Crystal record: Ba2CdP2O8 (C2/m)

Ba2CdP2O8 was modelled from Ba2CuP2O8 (C2/m) by replacing Cu by Cd.

Structure relaxed by HSE06 in our DFT code. Relaxed separately: r2SCAN (our DFT code), the machine-learned potential SevenNet-0 and r2SCAN+rVV10 (our DFT code).

Computing times, on virtual CPUs of a shared AMD EPYC server
Method | k-points | One run
HSE06 (our DFT code) | 5×5×4 | 60 s on 4 CPUs
HSE06 (VASP) | 3×3×3 | not given
r2SCAN (our DFT code) | 5×5×4 | 83 s on 1 CPU
r2SCAN+rVV10 (our DFT code) | 5×5×4 | 38 s on 1 CPU
HISS (our DFT code) | 3×3×2 | 59 s on 1 CPU
HSE06+BSE (VASP) | 5×5×4 | not given
SevenNet-0 | n/a | under 1 s on 1 CPU
One run is the wall time to compute the 13-atom cell from scratch, at fixed geometry with those k-points, plus any analysis of its bands, orbitals and charges, which differs between methods. Semilocal runs correct the energies, forces and stresses of HSE06 (VASP) for a coarse k-mesh, and a single run's time leaves them out. The time of a method with +BSE in its name includes its semilocal bands and screening, but not the run whose gap it borrows.

The formation energy's elemental references include orthorhombic P.

{"space_group": "C2/m (No. 12)", "abc_angstrom": [12.331, 5.377, 6.868], "angles": [90, 104.51, 90], "sites": [["O", "4i", 0.2404, 0, 0.6413], ["O", "4i", 0.5507, 0, 0.3178], ["O", "8j", 0.1373, 0.2676, 0.0712], ["P", "4i", 0.6441, 0, 0.2084], ["Cd", "2a", 0, 0, 0], ["Ba", "4i", 0.3272, 0, 0.2875]]}

Cd has 4 O at 2.18 Å; P has 4 O at 1.52 to 1.55 Å.

At 0 K, PBEsol in our DFT code finds no imaginary vibration at the zone centre.

Property | Method and value
Band gap (eV) | HSE06 gives 4.78, r2SCAN gives 3.66, r2SCAN+rVV10 gives 3.57
Formation energy (eV/atom) | HSE06 gives −2.654, r2SCAN gives −2.759, r2SCAN+rVV10 gives −2.793
Volume per atom (Å³) | HSE06 gives 16.95, r2SCAN gives 16.87, SevenNet-0 gives 17.66, r2SCAN+rVV10 gives 16.60
Bulk modulus (GPa) | SevenNet-0 gives 52
Harmonic-mean electron mass (m_e) | r2SCAN gives 0.618, r2SCAN+rVV10 gives 0.607
Harmonic-mean hole mass (m_e) | r2SCAN gives 1.71, r2SCAN+rVV10 gives 1.65
Shear modulus (GPa) | SevenNet-0 gives 19

In HSE06 the gap is indirect; the conduction edge is mainly Cd s and O s. Excitons were added by the Bethe-Salpeter equation (HSE06+BSE, in VASP), on r2SCAN bands moved rigidly to the gap of HSE06. In tests, such excitons' binding energies lay 10 to 90% above those of published calculations. The ions are held still. In a polar crystal their screening weakens the real binding, at times severalfold if it is well under 1 eV. The equation's k-mesh and limited bands can put its refractive index 5% off, or 10% near the absorption edge. HSE06's gap is often 1 to 3 eV too narrow in a wide-gap crystal, and about 1 eV in a thin film, which puts the excitons too low by as much, and an index up to 15% too high. In HSE06+BSE, the lowest direct exciton's binding energy is 1.23 eV and the mean refractive index at 589 nm is 1.70. The binding energy counts from the smallest direct gap, and that exciton is dark or weak.